Relaxed structures: Si2CGe

In Si2CGe, every Si atom was replaced by Sn or Pb. Each began in the structure of Si2CGe, and the atoms and the lattice relaxed within its symmetry.

Pb2CGe (P3m1), unstable to distortion according to a learned potential, relaxed in PBEsol (GPAW):
{"group": "P3m1", "cell": {"a": 4.042, "c": 13.794}, "sites": [["C", "1a", 0, 0, 0.7329], ["C", "1c", "2/3", "1/3", 0.5165], ["Ge", "1b", "1/3", "2/3", 0.2623], ["Ge", "1c", "2/3", "1/3", 0.9764], ["Pb", "1a", 0, 0, 0.5645], ["Pb", "1b", "1/3", "2/3", 0.0659], ["Pb", "1c", "2/3", "1/3", 0.3527], ["Pb", "1c", "2/3", "1/3", 0.7768]]}
